Relaxed structures: TiFeS2

In TiFeS2, a fraction x of the Ti atoms was replaced by Cr. Every composition used one cell of 16 atoms with 4 of these sites, and the atoms and the lattice relaxed.

TiCrFe2S4 (P2/m), spin-polarized, relaxed in PBE (GPAW):
{"group": "P2/m", "cell": {"a": 5.752, "b": 3.39, "c": 5.982, "beta": 90.4}, "sites": [["Cr", "1c", 0, 0, 0.5], ["Fe", "1a", 0, 0, 0], ["Fe", "1e", 0.5, 0.5, 0], ["S", "2m", 0.3304, 0, 0.2473], ["S", "2n", 0.1598, 0.5, 0.7451], ["Ti", "1h", 0.5, 0.5, 0.5]]}

CrFeS2 (P-3m1), spin-polarized, relaxed in PBE (GPAW):
{"group": "P-3m1", "cell": {"a": 3.478, "c": 5.643}, "sites": [["Cr", "1b", 0, 0, 0.5], ["Fe", "1a", 0, 0, 0], ["S", "2d", "1/3", "2/3", 0.258]]}
